Relaxed structures from a DFT study of K on C's site in C (Fd-3m)

They can include metastable forms and reference structures, such as a clean host or a free molecule. Learned potentials proposed many of the starting structures, and made any amorphous part.

A periodic cell (C127K, charge +1, net moment 2 μB), relaxed in HSE06:
128
Lattice="7.1195 -7.1195 0 7.1195 0 7.1195 0 -7.1195 7.1195" pbc="T T T"
C 4.862 -3.965 1.346
C 3.132 -2.242 1.33
C 1.545 -0.631 1.518
C 6.487 -5.475 1.642
C 7.578 -8.47 2.238
C 3.989 -4.885 2.232
C 2.223 -3.121 2.223
C 5.756 -6.622 2.288
C 6.686 -7.546 3.122
C 8.46 -5.777 3.131
C 3.108 -4.003 3.114
C 1.333 -2.244 3.131
C 4.889 -2.22 3.108
C 3.132 -0.443 3.13
C 4.862 -5.771 3.153
C 6.675 -3.959 3.158
C 7.563 -10.234 4.002
C 5.791 -8.45 4.003
C 9.342 -8.455 4.008
C 4.001 -6.675 4.009
C 7.57 -6.668 4.014
C 2.223 -4.895 3.997
C 5.778 -4.884 4.025
C 3.999 -3.115 4.003
C 6.675 -2.271 4.847
C 6.681 -9.342 4.895
C 4.9 -7.563 4.895
C 8.459 -7.562 4.898
C 3.132 -5.788 4.875
C 6.677 -5.781 4.901
C 10.245 -5.787 4.898
C 1.333 -3.987 4.874
C 4.889 -4.01 4.897
C 8.463 -4.008 4.895
C 3.108 -2.227 4.891
C 4.862 -0.459 4.852
C 7.578 -11.999 5.767
C 5.79 -10.234 5.787
C 9.342 -10.229 5.782
C 4.011 -8.455 5.782
C 7.567 -8.451 5.785
C 11.108 -8.464 5.773
C 2.245 -6.677 5.765
C 5.788 -6.674 5.785
C 9.349 -6.674 5.786
C 4.007 -4.897 5.784
C 7.57 -4.897 5.785
C 5.778 -3.138 5.771
C 6.487 -0.755 6.363
C 1.545 -5.599 6.487
C 6.686 -11.115 6.691
C 4.9 -9.342 6.674
C 8.459 -9.339 6.674
C 3.125 -7.563 6.674
C 6.679 -7.563 6.674
C 10.237 -7.566 6.671
C 4.9 -5.786 6.673
C 8.461 -5.786 6.673
C 12.031 -5.802 6.689
C 3.132 -3.988 6.675
C 6.677 -4.014 6.669
C 10.246 -4.011 6.674
C 4.861 -2.266 6.659
C 8.46 -2.244 6.664
C 12.875 -8.52 7.509
K 7.162 -13.794 7.562
C 9.365 -11.997 7.564
C 5.756 -11.949 7.615
C 4.001 -10.228 7.563
C 7.57 -10.223 7.569
C 11.12 -10.242 7.562
C 2.246 -8.472 7.56
C 5.788 -8.451 7.563
C 9.349 -8.452 7.563
C 4.009 -6.675 7.562
C 7.569 -6.675 7.562
C 11.127 -6.675 7.562
C 5.788 -4.899 7.562
C 9.349 -4.898 7.561
C 7.57 -3.126 7.555
C 10.246 -9.339 8.45
C 12.03 -7.548 8.435
C 8.459 -4.011 8.45
C 6.686 -2.235 8.434
C 8.46 -11.106 8.46
C 6.677 -9.336 8.456
C 4.899 -7.564 8.451
C 8.461 -7.564 8.451
C 3.125 -5.787 8.45
C 6.679 -5.787 8.45
C 10.237 -5.784 8.453
C 4.901 -4.007 8.45
C 11.13 -12.014 9.342
C 9.357 -10.226 9.344
C 12.91 -10.235 9.338
C 4.007 -8.453 9.34
C 7.57 -8.452 9.34
C 11.143 -8.449 9.337
C 5.788 -6.675 9.338
C 9.349 -6.675 9.339
C 7.567 -4.898 9.339
C 9.365 -13.792 9.359
C 7.577 -11.942 9.414
C 5.778 -10.212 9.354
C 10.245 -11.122 10.234
C 8.463 -9.342 10.229
C 12.028 -9.341 10.229
C 6.677 -7.568 10.223
C 10.245 -7.563 10.226
C 4.901 -5.787 10.229
C 8.459 -5.787 10.226
C 6.681 -4.008 10.229
C 11.12 -13.794 11.115
C 9.357 -12.012 11.13
C 12.91 -12.019 11.121
C 7.572 -10.234 11.122
C 11.136 -10.235 11.122
C 5.778 -8.466 11.099
C 9.357 -8.457 11.113
C 7.57 -6.682 11.111
C 12.028 -11.128 12.015
C 10.245 -9.347 12.01
C 8.46 -7.573 11.993
C 6.686 -5.803 12.002
C 12.876 -13.847 12.836
C 7.577 -8.527 12.83
C 11.143 -12.02 12.907
C 9.357 -10.244 12.9

A periodic cell (C127K, net moment 1 μB), relaxed in HSE06:
128
Lattice="7.1195 -7.1195 0 7.1195 0 7.1195 0 -7.1195 7.1195" pbc="T T T"
K 7.012 -6.674 0.442
C 4.858 -3.96 1.346
C 3.131 -2.235 1.323
C 1.52 -0.563 1.449
C 6.493 -5.484 1.632
C 7.593 -8.45 2.218
C 3.986 -4.882 2.235
C 2.223 -3.113 2.22
C 5.744 -6.616 2.302
C 6.688 -7.543 3.117
C 8.468 -5.78 3.123
C 3.103 -4.001 3.116
C 1.328 -2.232 3.119
C 4.89 -2.22 3.107
C 3.131 -0.436 3.122
C 4.858 -5.772 3.158
C 6.679 -3.964 3.154
C 7.57 -10.234 4.002
C 9.342 -8.452 4
C 5.796 -8.449 4
C 4.001 -6.672 4.013
C 7.573 -6.666 4.008
C 2.223 -4.897 4.005
C 5.779 -4.883 4.025
C 3.998 -3.115 4.003
C 4.858 -0.459 4.847
C 6.685 -9.344 4.893
C 4.905 -7.563 4.893
C 8.46 -7.562 4.894
C 3.131 -5.795 4.883
C 6.681 -5.781 4.899
C 10.246 -5.787 4.895
C 1.328 -3.998 4.885
C 4.89 -4.01 4.897
C 8.466 -4.007 4.894
C 6.679 -2.267 4.851
C 3.103 -2.229 4.888
C 7.593 -12.019 5.787
C 5.796 -10.236 5.788
C 9.342 -10.236 5.785
C 4.017 -8.455 5.782
C 7.57 -8.453 5.784
C 11.105 -8.467 5.77
C 2.252 -6.67 5.776
C 5.791 -6.674 5.785
C 9.349 -6.674 5.783
C 4.008 -4.899 5.786
C 7.572 -4.896 5.784
C 5.779 -3.138 5.771
C 6.493 -0.746 6.372
C 1.52 -5.667 6.556
C 6.688 -11.12 6.693
C 4.905 -9.344 6.674
C 8.46 -9.343 6.675
C 3.133 -7.567 6.67
C 6.682 -7.564 6.673
C 10.235 -7.567 6.669
C 4.903 -5.786 6.674
C 8.462 -5.785 6.673
C 12.022 -5.798 6.686
C 3.131 -3.995 6.682
C 6.681 -4.012 6.668
C 10.246 -4.008 6.674
C 4.858 -2.271 6.659
C 8.468 -2.236 6.667
C 12.863 -8.534 7.504
C 9.372 -12.007 7.557
C 5.744 -11.935 7.62
C 4.001 -10.224 7.565
C 7.573 -10.229 7.571
C 11.12 -10.245 7.559
C 2.253 -8.462 7.567
C 5.791 -8.452 7.563
C 9.349 -8.454 7.563
C 4.014 -6.675 7.562
C 7.571 -6.675 7.562
C 11.122 -6.675 7.562
C 5.791 -4.897 7.562
C 9.349 -4.895 7.562
C 7.573 -3.121 7.554
C 10.246 -9.342 8.45
C 12.022 -7.552 8.439
C 8.46 -4.007 8.45
C 6.688 -2.229 8.431
C 8.468 -11.114 8.457
C 6.681 -9.338 8.456
C 4.903 -7.563 8.451
C 8.462 -7.564 8.452
C 3.133 -5.782 8.454
C 6.682 -5.786 8.451
C 10.235 -5.782 8.455
C 4.905 -4.005 8.451
C 9.371 -13.799 9.349
C 11.137 -12.014 9.342
C 9.359 -10.229 9.343
C 12.915 -10.233 9.336
C 4.007 -8.451 9.338
C 7.572 -8.454 9.341
C 11.139 -8.451 9.338
C 5.791 -6.675 9.34
C 9.349 -6.675 9.342
C 7.57 -4.897 9.34
C 7.583 -11.948 9.408
C 5.779 -10.212 9.353
C 10.25 -11.123 10.233
C 8.466 -9.343 10.23
C 12.031 -9.341 10.228
C 6.681 -7.568 10.225
C 10.246 -7.562 10.229
C 4.905 -5.786 10.231
C 8.46 -5.787 10.23
C 6.685 -4.006 10.231
C 11.12 -13.797 11.112
C 9.358 -12.013 11.127
C 12.915 -12.02 11.124
C 7.572 -10.235 11.122
C 11.139 -10.235 11.122
C 5.779 -8.466 11.099
C 9.358 -8.456 11.117
C 7.573 -6.683 11.116
C 12.031 -11.128 12.016
C 10.25 -9.346 12.011
C 8.468 -7.57 12.001
C 6.688 -5.806 12.008
C 12.863 -13.853 12.822
C 7.583 -8.521 12.835
C 11.139 -12.018 12.906
C 9.359 -10.24 12.901

A periodic cell (C127K, charge -1, net moment 2 μB), relaxed in HSE06:
128
Lattice="7.1195 -7.1195 0 7.1195 0 7.1195 0 -7.1195 7.1195" pbc="T T T"
K 7.372 -6.806 0.57
C 4.865 -3.971 1.326
C 3.146 -2.252 1.325
C 6.409 -5.469 1.618
C 1.629 -0.699 1.585
C 3.99 -4.887 2.227
C 2.23 -3.126 2.225
C 7.605 -8.491 2.259
C 5.745 -6.628 2.265
C 6.688 -7.55 3.111
C 4.865 -5.784 3.144
C 8.454 -5.784 3.112
C 3.11 -4.009 3.114
C 6.684 -3.971 3.144
C 1.337 -2.253 3.14
C 4.898 -2.221 3.109
C 3.146 -0.437 3.14
C 7.567 -10.237 4.005
C 9.35 -8.457 4.014
C 5.791 -8.447 3.998
C 4.002 -6.669 4.004
C 7.568 -6.67 4.005
C 2.223 -4.897 4.001
C 5.78 -4.886 4.017
C 4.003 -3.116 4.002
C 6.68 -9.342 4.89
C 4.899 -7.56 4.889
C 8.458 -7.563 4.895
C 3.134 -5.799 4.875
C 6.677 -5.781 4.895
C 10.238 -5.782 4.891
C 1.323 -3.99 4.878
C 4.893 -4.009 4.897
C 8.458 -4.003 4.89
C 6.683 -2.257 4.857
C 3.111 -2.228 4.895
C 4.864 -0.44 4.858
C 7.598 -12.002 5.77
C 5.791 -10.233 5.784
C 9.343 -10.233 5.784
C 7.566 -8.452 5.783
C 11.108 -8.458 5.775
C 4.01 -8.45 5.781
C 5.787 -6.672 5.782
C 9.345 -6.672 5.782
C 2.244 -6.644 5.766
C 4.006 -4.895 5.783
C 7.567 -4.894 5.781
C 5.781 -3.13 5.774
C 6.404 -0.735 6.355
C 1.518 -5.617 6.508
C 6.684 -11.123 6.678
C 4.9 -9.342 6.67
C 8.457 -9.342 6.672
C 3.121 -7.558 6.671
C 6.678 -7.562 6.671
C 10.233 -7.563 6.67
C 4.899 -5.784 6.671
C 8.458 -5.783 6.67
C 12.02 -5.79 6.677
C 3.135 -3.986 6.686
C 6.678 -4.008 6.669
C 10.239 -4.004 6.669
C 4.864 -2.258 6.67
C 8.455 -2.225 6.671
C 9.365 -11.996 7.532
C 12.863 -8.499 7.517
C 5.751 -11.965 7.586
C 4.004 -10.231 7.56
C 7.566 -10.232 7.564
C 11.122 -10.235 7.557
C 2.268 -8.484 7.574
C 5.788 -8.451 7.561
C 9.345 -8.453 7.561
C 4.009 -6.674 7.561
C 7.567 -6.673 7.561
C 11.123 -6.671 7.559
C 5.787 -4.895 7.56
C 9.346 -4.894 7.56
C 7.569 -3.117 7.557
C 8.457 -11.121 8.447
C 10.24 -9.342 8.449
C 4.902 -7.563 8.45
C 12.021 -7.552 8.439
C 3.122 -5.784 8.444
C 4.899 -4.002 8.448
C 8.458 -4.008 8.45
C 6.688 -2.224 8.437
C 6.678 -9.339 8.452
C 8.458 -7.563 8.451
C 6.678 -5.783 8.45
C 10.233 -5.782 8.451
C 11.128 -12.013 9.337
C 5.781 -10.218 9.346
C 9.346 -10.231 9.338
C 12.91 -10.23 9.335
C 4.017 -8.456 9.343
C 7.567 -8.452 9.339
C 11.131 -8.448 9.335
C 5.788 -6.673 9.339
C 9.345 -6.673 9.34
C 7.567 -4.896 9.34
C 9.388 -13.806 9.371
C 7.551 -11.964 9.38
C 10.24 -11.121 10.228
C 8.46 -9.342 10.229
C 12.023 -9.338 10.226
C 6.679 -7.563 10.226
C 10.24 -7.562 10.229
C 4.9 -5.781 10.229
C 8.457 -5.785 10.23
C 6.679 -4.003 10.229
C 11.124 -13.791 11.119
C 9.347 -12.012 11.119
C 12.91 -12.016 11.122
C 7.565 -10.232 11.12
C 11.129 -10.23 11.119
C 5.782 -8.458 11.104
C 9.346 -8.45 11.118
C 7.567 -6.676 11.12
C 12.022 -11.122 12.011
C 10.24 -9.34 12.009
C 8.457 -7.561 12.009
C 6.685 -5.79 12.01
C 12.869 -13.819 12.851
C 11.131 -12.014 12.901
C 9.347 -10.233 12.899
C 7.55 -8.494 12.852

A periodic cell (C127K, charge -2, net moment 1 μB), relaxed in HSE06:
128
Lattice="7.1195 -7.1195 0 7.1195 0 7.1195 0 -7.1195 7.1195" pbc="T T T"
C 4.866 -3.964 1.338
C 3.139 -2.238 1.322
C 1.552 -0.615 1.511
C 6.41 -5.447 1.672
C 7.614 -8.459 2.237
C 3.991 -4.882 2.237
C 2.228 -3.112 2.227
C 5.75 -6.62 2.285
C 6.692 -7.543 3.115
C 8.464 -5.78 3.119
C 3.11 -4 3.119
C 1.329 -2.234 3.132
C 4.897 -2.215 3.113
C 3.138 -0.425 3.135
C 4.866 -5.78 3.156
C 6.692 -3.963 3.156
C 7.576 -10.23 4.008
C 5.799 -8.444 4.005
C 9.348 -8.449 4.01
C 4.006 -6.667 4.014
C 7.573 -6.664 4.009
C 2.228 -4.893 4.007
C 5.784 -4.881 4.028
C 4.004 -3.111 4.008
C 6.686 -9.341 4.897
C 4.905 -7.56 4.897
C 8.462 -7.559 4.899
C 3.138 -5.797 4.882
C 6.682 -5.778 4.903
C 10.247 -5.782 4.899
C 1.328 -3.988 4.885
C 4.897 -4.006 4.904
C 8.467 -4.002 4.899
C 6.692 -2.259 4.86
C 3.11 -2.222 4.898
C 4.866 -0.441 4.861
C 7.613 -12.002 5.78
C 5.799 -10.234 5.795
C 9.348 -10.229 5.79
C 11.111 -8.459 5.779
C 4.015 -8.448 5.791
C 7.572 -8.45 5.789
C 5.792 -6.67 5.79
C 9.351 -6.67 5.788
C 2.254 -6.646 5.776
C 4.011 -4.893 5.79
C 7.572 -4.892 5.789
C 5.784 -3.13 5.779
C 6.41 -0.775 6.345
C 1.552 -5.607 6.507
C 6.692 -11.123 6.695
C 4.905 -9.341 6.679
C 8.462 -9.339 6.68
C 3.125 -7.56 6.68
C 6.683 -7.561 6.678
C 10.238 -7.562 6.676
C 4.903 -5.782 6.679
C 8.464 -5.78 6.678
C 12.031 -5.794 6.692
C 3.139 -3.984 6.694
C 6.682 -4.006 6.675
C 10.248 -4.002 6.679
C 4.866 -2.258 6.678
C 8.464 -2.222 6.677
C 9.374 -11.996 7.544
C 12.87 -8.507 7.519
K 7.226 -13.791 7.569
C 5.751 -11.954 7.617
C 4.007 -10.226 7.573
C 7.573 -10.229 7.574
C 11.126 -10.235 7.564
C 2.255 -8.464 7.592
C 9.351 -8.451 7.569
C 5.792 -8.449 7.569
C 4.011 -6.671 7.568
C 7.572 -6.67 7.568
C 11.129 -6.671 7.568
C 5.792 -4.893 7.567
C 9.351 -4.891 7.568
C 7.573 -3.112 7.562
C 12.031 -7.547 8.445
C 6.692 -2.218 8.441
C 8.464 -11.119 8.459
C 6.682 -9.335 8.461
C 10.248 -9.339 8.457
C 4.903 -7.559 8.457
C 8.464 -7.561 8.458
C 3.125 -5.782 8.456
C 6.683 -5.78 8.458
C 10.238 -5.779 8.46
C 4.905 -4 8.457
C 8.462 -4.002 8.456
C 11.135 -12.013 9.345
C 9.355 -10.228 9.347
C 12.918 -10.227 9.341
C 4.011 -8.448 9.346
C 7.573 -8.45 9.347
C 11.14 -8.445 9.343
C 5.792 -6.671 9.346
C 9.351 -6.671 9.348
C 7.572 -4.892 9.347
C 9.374 -13.815 9.361
C 7.563 -11.956 9.401
C 5.784 -10.211 9.357
C 10.248 -11.12 10.238
C 8.466 -9.34 10.238
C 12.031 -9.337 10.234
C 6.682 -7.563 10.233
C 10.248 -7.559 10.237
C 4.905 -5.781 10.239
C 8.462 -5.783 10.237
C 6.686 -4 10.239
C 11.126 -13.794 11.123
C 9.354 -12.012 11.129
C 12.918 -12.017 11.132
C 7.572 -10.231 11.128
C 11.138 -10.23 11.128
C 5.784 -8.46 11.109
C 9.355 -8.449 11.126
C 7.573 -6.677 11.127
C 12.031 -11.124 12.022
C 10.248 -9.34 12.018
C 8.464 -7.562 12.017
C 6.692 -5.798 12.021
C 12.87 -13.84 12.851
C 11.14 -12.015 12.913
C 9.355 -10.233 12.909
C 7.563 -8.505 12.854

A periodic cell (C127K, charge -3), relaxed in HSE06:
128
Lattice="7.1195 -7.1195 0 7.1195 0 7.1195 0 -7.1195 7.1195" pbc="T T T"
C 4.868 -3.976 1.321
C 3.14 -2.247 1.317
C 6.385 -5.479 1.64
C 1.592 -0.683 1.569
C 7.61 -8.478 2.247
C 3.991 -4.891 2.227
C 2.227 -3.122 2.223
C 5.749 -6.632 2.262
C 6.686 -7.554 3.108
C 4.868 -5.797 3.141
C 8.452 -5.789 3.107
C 3.111 -4.007 3.11
C 6.691 -3.976 3.142
C 1.324 -2.245 3.132
C 4.898 -2.221 3.108
C 3.139 -0.43 3.134
C 7.569 -10.234 4.002
C 9.346 -8.455 4.009
C 5.792 -8.45 3.999
C 4.002 -6.672 4.004
C 7.565 -6.673 4
C 2.227 -4.895 3.995
C 5.781 -4.891 4.015
C 4.004 -3.115 4.003
C 6.678 -9.346 4.891
C 4.897 -7.564 4.89
C 8.457 -7.563 4.894
C 3.14 -5.801 4.87
C 6.677 -5.783 4.895
C 10.239 -5.786 4.891
C 1.324 -3.985 4.872
C 4.899 -4.01 4.897
C 8.457 -4.004 4.891
C 6.691 -2.254 4.863
C 3.111 -2.223 4.895
C 4.868 -0.433 4.864
C 7.611 -11.99 5.757
C 5.791 -10.238 5.788
C 9.346 -10.227 5.782
C 4.007 -8.452 5.786
C 7.566 -8.454 5.783
C 11.111 -8.459 5.778
C 5.787 -6.674 5.783
C 9.345 -6.675 5.783
C 2.256 -6.641 5.758
C 4.013 -4.894 5.782
C 7.565 -4.895 5.783
C 5.781 -3.128 5.778
C 1.599 -5.543 6.43
C 6.388 -0.75 6.369
C 6.686 -11.129 6.684
C 4.897 -9.346 6.674
C 8.457 -9.343 6.673
C 3.117 -7.561 6.676
C 6.677 -7.565 6.672
C 10.233 -7.566 6.671
C 4.9 -5.786 6.673
C 8.458 -5.784 6.671
C 12.024 -5.796 6.683
C 3.14 -3.983 6.688
C 6.677 -4.008 6.671
C 10.239 -4.005 6.673
C 4.868 -2.254 6.684
C 8.453 -2.22 6.676
C 9.375 -11.99 7.529
C 12.87 -8.493 7.52
K 7.444 -13.785 7.559
C 5.749 -11.976 7.605
C 4.002 -10.233 7.567
C 7.566 -10.237 7.565
C 11.122 -10.236 7.558
C 2.254 -8.478 7.595
C 5.787 -8.454 7.563
C 9.344 -8.454 7.562
C 4.005 -6.675 7.562
C 7.566 -6.675 7.562
C 11.127 -6.675 7.562
C 5.787 -4.896 7.562
C 9.345 -4.896 7.562
C 7.566 -3.113 7.56
C 8.453 -11.13 8.448
C 12.024 -7.555 8.442
C 3.117 -5.789 8.448
C 6.686 -2.22 8.441
C 6.677 -9.342 8.454
C 10.239 -9.346 8.451
C 4.899 -7.564 8.451
C 8.457 -7.566 8.453
C 6.676 -5.785 8.453
C 10.233 -5.784 8.453
C 4.898 -4.003 8.451
C 8.457 -4.007 8.451
C 11.126 -12.018 9.338
C 5.782 -10.222 9.347
C 9.343 -10.236 9.339
C 12.911 -10.231 9.336
C 4.012 -8.455 9.343
C 7.565 -8.454 9.342
C 11.13 -8.45 9.337
C 5.786 -6.676 9.341
C 9.344 -6.675 9.342
C 7.566 -4.896 9.341
C 9.374 -13.828 9.366
C 7.535 -11.978 9.379
C 10.237 -11.126 10.231
C 8.457 -9.346 10.233
C 12.021 -9.342 10.228
C 6.677 -7.566 10.229
C 10.239 -7.564 10.233
C 4.897 -5.785 10.234
C 8.457 -5.786 10.23
C 6.679 -4.004 10.234
C 11.122 -13.798 11.12
C 9.343 -12.017 11.12
C 12.911 -12.02 11.126
C 7.562 -10.235 11.122
C 11.128 -10.235 11.122
C 5.781 -8.459 11.109
C 9.343 -8.452 11.124
C 7.566 -6.678 11.124
C 12.021 -11.128 12.016
C 10.237 -9.344 12.013
C 8.453 -7.561 12.018
C 6.687 -5.796 12.017
C 12.869 -13.838 12.863
C 11.13 -12.02 12.907
C 9.343 -10.233 12.905
C 7.535 -8.491 12.865

A periodic cell (C127K, charge +3, net moment 2 μB), relaxed in HSE06:
128
Lattice="7.1195 -7.1195 0 7.1195 0 7.1195 0 -7.1195 7.1195" pbc="T T T"
C 3.149 -2.259 1.345
C 4.86 -3.97 1.355
C 6.39 -5.49 1.625
C 1.615 -0.713 1.597
C 7.578 -8.482 2.248
C 3.985 -4.888 2.23
C 2.228 -3.13 2.226
C 5.758 -6.66 2.252
C 6.686 -7.555 3.123
C 4.861 -5.763 3.147
C 8.447 -5.793 3.125
C 3.111 -4.004 3.113
C 6.652 -3.969 3.149
C 1.348 -2.255 3.143
C 4.894 -2.222 3.11
C 3.149 -0.457 3.146
C 7.557 -10.235 4.002
C 5.785 -8.455 4.002
C 9.348 -8.458 4.017
C 4.006 -6.684 4.001
C 7.564 -6.674 4.013
C 2.228 -4.892 3.987
C 5.778 -4.889 4.022
C 4.004 -3.115 4.003
C 6.678 -9.343 4.894
C 4.9 -7.564 4.894
C 8.455 -7.565 4.9
C 3.149 -5.774 4.859
C 6.676 -5.785 4.901
C 10.234 -5.786 4.896
C 1.348 -3.975 4.862
C 4.894 -4.008 4.895
C 8.456 -4.008 4.895
C 6.652 -2.261 4.856
C 3.111 -2.226 4.892
C 4.861 -0.467 4.858
C 7.578 -11.987 5.756
C 5.784 -10.234 5.782
C 9.348 -10.219 5.779
C 4.007 -8.456 5.781
C 7.563 -8.453 5.784
C 11.104 -8.462 5.775
C 2.26 -6.666 5.752
C 5.787 -6.676 5.785
C 9.342 -6.674 5.784
C 4.02 -4.892 5.779
C 7.565 -4.897 5.785
C 5.778 -3.135 5.776
C 1.615 -5.517 6.407
C 6.39 -0.741 6.38
C 4.86 -2.26 6.65
C 6.685 -11.113 6.682
C 4.9 -9.343 6.673
C 8.456 -9.337 6.672
C 3.13 -7.558 6.68
C 6.678 -7.563 6.674
C 10.227 -7.565 6.672
C 4.904 -5.785 6.672
C 8.455 -5.786 6.673
C 12.004 -5.795 6.683
C 3.149 -3.971 6.66
C 6.676 -4.013 6.672
C 10.234 -4.008 6.673
C 8.448 -2.238 6.681
C 12.877 -8.486 7.549
K 7.517 -13.794 7.562
C 5.758 -11.984 7.576
C 9.38 -11.982 7.554
C 4.007 -10.236 7.553
C 7.564 -10.223 7.563
C 11.126 -10.233 7.571
C 2.26 -8.487 7.571
C 5.787 -8.453 7.561
C 9.342 -8.453 7.563
C 4.017 -6.675 7.562
C 7.565 -6.675 7.562
C 11.114 -6.675 7.562
C 5.787 -4.897 7.564
C 9.342 -4.897 7.561
C 7.564 -3.126 7.561
C 8.448 -11.111 8.444
C 12.003 -7.555 8.441
C 3.13 -5.792 8.445
C 6.686 -2.237 8.442
C 6.676 -9.336 8.453
C 10.234 -9.341 8.451
C 4.905 -7.565 8.452
C 8.455 -7.563 8.451
C 6.678 -5.786 8.451
C 10.227 -5.785 8.452
C 4.9 -4.007 8.452
C 8.456 -4.013 8.452
C 11.126 -12.013 9.343
C 5.778 -10.215 9.348
C 9.346 -10.233 9.344
C 12.904 -10.235 9.342
C 4.02 -8.458 9.345
C 7.565 -8.452 9.34
C 11.124 -8.455 9.343
C 5.787 -6.673 9.34
C 9.342 -6.676 9.34
C 7.563 -4.897 9.34
C 9.379 -13.803 9.372
C 7.554 -11.983 9.373
C 10.236 -11.125 10.231
C 8.456 -9.341 10.229
C 12.018 -9.344 10.23
C 6.676 -7.565 10.224
C 10.234 -7.564 10.229
C 4.9 -5.785 10.23
C 8.456 -5.785 10.224
C 6.678 -4.007 10.23
C 11.126 -13.785 11.124
C 9.345 -12.013 11.122
C 12.904 -12.014 11.122
C 7.574 -10.235 11.122
C 11.125 -10.234 11.122
C 5.778 -8.461 11.103
C 9.346 -8.456 11.122
C 7.564 -6.676 11.111
C 12.018 -11.126 12.013
C 10.236 -9.344 12.013
C 8.447 -7.556 11.999
C 6.686 -5.795 12.001
C 12.878 -13.809 12.873
C 11.124 -12.014 12.901
C 9.345 -10.236 12.9
C 7.554 -8.486 12.871

A periodic cell (C127K, charge -1), relaxed in HSE06:
128
Lattice="7.1195 -7.1195 0 7.1195 0 7.1195 0 -7.1195 7.1195" pbc="T T T"
K 7.554 -6.671 0.983
C 4.857 -3.959 1.327
C 3.158 -2.26 1.326
C 6.385 -5.485 1.522
C 1.62 -0.722 1.498
C 3.985 -4.879 2.23
C 2.239 -3.13 2.231
C 7.626 -8.526 2.262
C 5.707 -6.611 2.27
C 6.69 -7.548 3.114
C 8.446 -5.793 3.111
C 3.114 -4.005 3.121
C 1.348 -2.261 3.149
C 4.903 -2.216 3.122
C 3.158 -0.451 3.149
C 4.854 -5.768 3.156
C 6.666 -3.957 3.153
C 7.572 -10.239 4.011
C 9.358 -8.463 4.021
C 5.791 -8.445 3.994
C 3.997 -6.665 4.01
C 7.566 -6.67 4.009
C 2.224 -4.894 4.006
C 5.775 -4.878 4.025
C 4.006 -3.11 4.013
C 6.681 -9.338 4.887
C 4.901 -7.558 4.887
C 8.462 -7.563 4.897
C 3.13 -5.793 4.884
C 6.677 -5.778 4.898
C 10.237 -5.783 4.887
C 1.326 -3.991 4.886
C 4.896 -3.997 4.909
C 8.457 -4.003 4.887
C 3.122 -2.222 4.909
C 6.691 -2.236 4.881
C 4.888 -0.428 4.885
C 7.588 -12.007 5.772
C 5.789 -10.227 5.776
C 9.345 -10.231 5.79
C 7.568 -8.45 5.782
C 4.013 -8.449 5.774
C 11.128 -8.448 5.79
C 2.235 -6.652 5.769
C 5.788 -6.67 5.783
C 9.347 -6.671 5.782
C 4.007 -4.892 5.789
C 7.568 -4.891 5.783
C 5.789 -3.11 5.789
C 1.47 -5.661 6.523
C 6.561 -0.575 6.515
C 6.678 -11.111 6.666
C 4.902 -9.338 6.665
C 8.458 -9.338 6.674
C 3.13 -7.564 6.663
C 6.68 -7.561 6.671
C 10.237 -7.559 6.674
C 4.901 -5.782 6.674
C 8.459 -5.782 6.671
C 12.012 -5.779 6.666
C 3.13 -3.99 6.689
C 6.681 -4.003 6.673
C 10.237 -4.004 6.666
C 4.888 -2.232 6.69
C 8.463 -2.231 6.663
C 9.351 -12.01 7.528
C 2.292 -8.515 7.547
C 12.906 -8.455 7.53
C 5.721 -11.943 7.552
C 4.007 -10.229 7.558
C 7.561 -10.225 7.56
C 11.126 -10.229 7.56
C 5.788 -8.448 7.561
C 9.346 -8.448 7.563
C 4.013 -6.678 7.559
C 7.567 -6.671 7.562
C 11.123 -6.664 7.56
C 5.79 -4.893 7.563
C 9.345 -4.892 7.561
C 7.575 -3.116 7.558
C 8.442 -11.119 8.445
C 12.018 -7.541 8.446
C 3.123 -5.797 8.444
C 4.9 -4.001 8.448
C 6.697 -2.226 8.445
C 6.676 -9.333 8.453
C 10.239 -9.339 8.45
C 4.905 -7.563 8.454
C 8.458 -7.56 8.453
C 6.68 -5.782 8.454
C 10.232 -5.778 8.452
C 8.462 -4.007 8.454
C 11.127 -12.016 9.336
C 5.776 -10.208 9.35
C 9.341 -10.232 9.336
C 12.913 -10.231 9.336
C 7.567 -8.448 9.343
C 11.129 -8.444 9.337
C 5.79 -6.672 9.343
C 9.344 -6.669 9.343
C 7.568 -4.894 9.343
C 9.419 -13.847 9.378
C 7.512 -11.935 9.386
C 4.026 -8.462 9.35
C 10.236 -11.124 10.222
C 8.459 -9.339 10.231
C 12.023 -9.338 10.222
C 6.681 -7.56 10.234
C 10.238 -7.559 10.231
C 4.9 -5.782 10.231
C 8.457 -5.783 10.235
C 6.681 -4.002 10.232
C 11.135 -13.795 11.129
C 9.343 -12.013 11.114
C 12.911 -12.014 11.121
C 7.562 -10.223 11.127
C 11.128 -10.231 11.113
C 5.79 -8.448 11.125
C 9.345 -8.447 11.12
C 7.567 -6.672 11.127
C 12.02 -11.121 12.005
C 10.24 -9.342 12.003
C 8.458 -7.561 12.014
C 6.682 -5.784 12.015
C 12.904 -13.81 12.889
C 11.124 -12.012 12.895
C 9.347 -10.237 12.893
C 7.551 -8.461 12.884
